Relaxed structures: PbBiSbTe4

Hydrostatic pressure was applied to PbBiSbTe4. The atoms and the lattice relaxed at each pressure.

PbBiSbTe4 (I-4m2), unstable to distortion according to a learned potential, relaxed in vdW-DF-C09 (SIESTA):
{"group": "I-4m2", "cell": {"a": 6.285, "c": 12.533}, "sites": [["Bi", "2b", 0, 0, 0.5], ["Pb", "2a", 0, 0, 0], ["Sb", "2d", 0, 0.5, 0.75], ["Te", "4e", 0, 0, 0.2536], ["Te", "4f", 0, 0.5, 0.0001]]}

PbBiSbTe4 (I-4m2), at 1 GPa, relaxed in r2SCAN (VASP):
{"group": "I-4m2", "cell": {"a": 6.25, "c": 12.563}, "sites": [["Bi", "2b", 0, 0, 0.5], ["Pb", "2a", 0, 0, 0], ["Sb", "2d", 0, 0.5, 0.75], ["Te", "4e", 0, 0, 0.254], ["Te", "4f", 0, 0.5, 0.5046]]}

PbBiSbTe4 (I-4m2), at 1 GPa, relaxed in PBEsol (GPAW):
{"group": "I-4m2", "cell": {"a": 6.171, "c": 12.36}, "sites": [["Bi", "2b", 0, 0, 0.5], ["Pb", "2a", 0, 0, 0], ["Sb", "2d", 0, 0.5, 0.75], ["Te", "4e", 0, 0, 0.2531], ["Te", "4f", 0, 0.5, 0.5016]]}

PbBiSbTe4 (I-4m2), at 2 GPa, relaxed in r2SCAN (VASP):
{"group": "I-4m2", "cell": {"a": 6.211, "c": 12.447}, "sites": [["Bi", "2b", 0, 0, 0.5], ["Pb", "2a", 0, 0, 0], ["Sb", "2d", 0, 0.5, 0.75], ["Te", "4e", 0, 0, 0.2535], ["Te", "4f", 0, 0.5, 0.5022]]}

PbBiSbTe4 (I-4m2), at 2 GPa, relaxed in PBEsol (GPAW):
{"group": "I-4m2", "cell": {"a": 6.134, "c": 12.246}, "sites": [["Bi", "2b", 0, 0, 0.5], ["Pb", "2a", 0, 0, 0], ["Sb", "2d", 0, 0.5, 0.75], ["Te", "4e", 0, 0, 0.2526], ["Te", "4f", 0, 0.5, 0.0013]]}

PbBiSbTe4 (I-4m2), at 3 GPa, relaxed in r2SCAN (VASP):
{"group": "I-4m2", "cell": {"a": 6.174, "c": 12.343}, "sites": [["Bi", "2b", 0, 0, 0.5], ["Pb", "2a", 0, 0, 0], ["Sb", "2d", 0, 0.5, 0.75], ["Te", "4e", 0, 0, 0.2531], ["Te", "4f", 0, 0.5, 0.0001]]}

PbBiSbTe4 (I-4m2), at 3 GPa, relaxed in PBEsol (GPAW):
{"group": "I-4m2", "cell": {"a": 6.099, "c": 12.143}, "sites": [["Bi", "2b", 0, 0, 0.5], ["Pb", "2a", 0, 0, 0], ["Sb", "2d", 0, 0.5, 0.75], ["Te", "4e", 0, 0, 0.2523], ["Te", "4f", 0, 0.5, 0.004]]}

PbBiSbTe4 (I-4m2), at 4 GPa, relaxed in r2SCAN (VASP):
{"group": "I-4m2", "cell": {"a": 6.14, "c": 12.249}, "sites": [["Bi", "2b", 0, 0, 0.5], ["Pb", "2a", 0, 0, 0], ["Sb", "2d", 0, 0.5, 0.75], ["Te", "4e", 0, 0, 0.2527], ["Te", "4f", 0, 0.5, 0.0023]]}

PbBiSbTe4 (I-4m2), at 4 GPa, relaxed in PBEsol (GPAW):
{"group": "I-4m2", "cell": {"a": 6.066, "c": 12.051}, "sites": [["Bi", "2b", 0, 0, 0.5], ["Pb", "2a", 0, 0, 0], ["Sb", "2d", 0, 0.5, 0.75], ["Te", "4e", 0, 0, 0.2519], ["Te", "4f", 0, 0.5, 0.0067]]}

PbBiSbTe4 (I-4m2), at 4 GPa, relaxed in vdW-DF-C09 (SIESTA):
{"group": "I-4m2", "cell": {"a": 6.133, "c": 12.116}, "sites": [["Bi", "2b", 0, 0, 0.5], ["Pb", "2a", 0, 0, 0], ["Sb", "2d", 0, 0.5, 0.75], ["Te", "4e", 0, 0, 0.2519], ["Te", "4f", 0, 0.5, 0.0117]]}
